Relaxed structures: PtCo2Ni

The amount of Fe in PtCo2Ni was varied, by putting it in place of one Pt atom in cells of 36 and 16 atoms. In each cell the atoms and the lattice relaxed.

PtCo2Ni (P3m1), spin-polarized, relaxed in SCAN (VASP):
{"group": "P3m1", "cell": {"a": 2.587, "c": 8.208}, "sites": [["Co", "1b", "1/3", "2/3", 0.6086], ["Co", "1c", "2/3", "1/3", 0.3777], ["Ni", "1b", "1/3", "2/3", 0.1409], ["Pt", "1c", "2/3", "1/3", 0.8728]]}

Fe substituting for Pt in PtCo2Ni (P3m1), 11.1% Fe, spin-polarized, relaxed in PBEsol (VASP):
{"group": "R3m", "cell": {"a": 7.733, "c": 24.442}, "sites": [["Co", "3a", 0, 0, 0.0962], ["Co", "3a", 0, 0, 0.4298], ["Co", "3a", 0, 0, 0.763], ["Co", "9b", 0.2188, 0.1094, 0.6859], ["Co", "9b", 0.2215, 0.4429, 0.6863], ["Co", "9b", 0.222, 0.444, 0.0196], ["Co", "18c", 0.0001, 0.3331, 0.4298], ["Fe", "3a", 0, 0, 0.5967], ["Ni", "9b", 0.2207, 0.1104, 0.509], ["Ni", "9b", 0.2218, 0.4435, 0.8417], ["Ni", "9b", 0.2222, 0.4444, 0.5082], ["Pt", "3a", 0, 0, 0.2645], ["Pt", "3a", 0, 0, 0.9314], ["Pt", "18c", 0.0001, 0.3287, 0.598]]}

Fe substituting for Pt in PtCo2Ni (P3m1), 25% Fe, spin-polarized, relaxed in PBEsol (VASP):
{"group": "P3m1", "cell": {"a": 5.123, "c": 8.129}, "sites": [["Co", "1a", 0, 0, 0.3778], ["Co", "1b", "1/3", "2/3", 0.6095], ["Co", "3d", 0.0004, 0.5002, 0.3771], ["Co", "3d", 0.329, 0.1645, 0.6101], ["Fe", "1a", 0, 0, 0.8747], ["Ni", "1b", "1/3", "2/3", 0.1417], ["Ni", "3d", 0.3317, 0.1659, 0.1385], ["Pt", "3d", 0.0004, 0.5002, 0.8731]]}

Fe substituting for Pt in PtCo2Ni (P3m1), 25% Fe, spin-polarized, relaxed in SCAN (VASP):
{"group": "P3m1", "cell": {"a": 5.104, "c": 8.221}, "sites": [["Co", "1a", 0, 0, 0.3771], ["Co", "1b", "1/3", "2/3", 0.612], ["Co", "3d", 0.0043, 0.5021, 0.3774], ["Co", "3d", 0.327, 0.1635, 0.6088], ["Fe", "1a", 0, 0, 0.8784], ["Ni", "1b", "1/3", "2/3", 0.1401], ["Ni", "3d", 0.3366, 0.1683, 0.1387], ["Pt", "3d", 0.0002, 0.5001, 0.8726]]}
